Relaxed structures: Bi2SeTe2

In Bi2SeTe2, every Bi atom was replaced by Sc or Ga. Each began in the structure of Bi2SeTe2, and the atoms and the lattice relaxed within its symmetry.

Ga2SeTe2 (R-3m), unstable to distortion according to a learned potential, relaxed in rev-vdW-DF2 (VASP):
{"group": "R-3m", "cell": {"a": 3.999, "c": 27.114}, "sites": [["Ga", "6c", 0, 0, 0.1048], ["Se", "3b", 0, 0, 0.5], ["Te", "6c", 0, 0, 0.2823]]}
